Relaxed structures: KI

The outermost plane of K on both faces of a (001) film of KI was replaced by Na, Rb or Cs. The film has 6 atoms in its cell. They relaxed, at the in-plane lattice that an earlier step gave it.

A (001) film of KI, about 10 Å thick, relaxed in PBEsol (GPAW):
6
Lattice="4.9441 0 0 0 4.9441 0 0 0 20.0137" pbc="T T F"
I 0 0 6.479
K 2.472 2.472 6.556
K 0 0 10.007
I 2.472 2.472 10.007
I 0 0 13.535
K 2.472 2.472 13.458

A (001) film of KI, about 10 Å thick, with Na for the outermost K, relaxed in PBEsol (GPAW):
6
Lattice="4.9441 0 0 0 4.9441 0 0 0 20.0585" pbc="T T F"
I 0 0 6.623
Na 2.472 2.472 6.875
K 0 0 10.029
I 2.472 2.472 10.029
Na 2.472 2.472 13.183
I 0 0 13.435

A (001) film of KI, about 10 Å thick, with Rb for the outermost K, relaxed in PBEsol (GPAW):
6
Lattice="4.9441 0 0 0 4.9441 0 0 0 20.0585" pbc="T T F"
Rb 2.472 2.472 6.447
I 0 0 6.459
K 0 0 10.029
I 2.472 2.472 10.029
I 0 0 13.6
Rb 2.472 2.472 13.612

A (001) film of KI, about 10 Å thick, with Cs for the outermost K, relaxed in PBEsol (GPAW):
6
Lattice="4.9441 0 0 0 4.9441 0 0 0 20.0585" pbc="T T F"
Cs 2.472 2.472 6.226
I 0 0 6.528
K 0 0 10.029
I 2.472 2.472 10.029
I 0 0 13.531
Cs 2.472 2.472 13.833
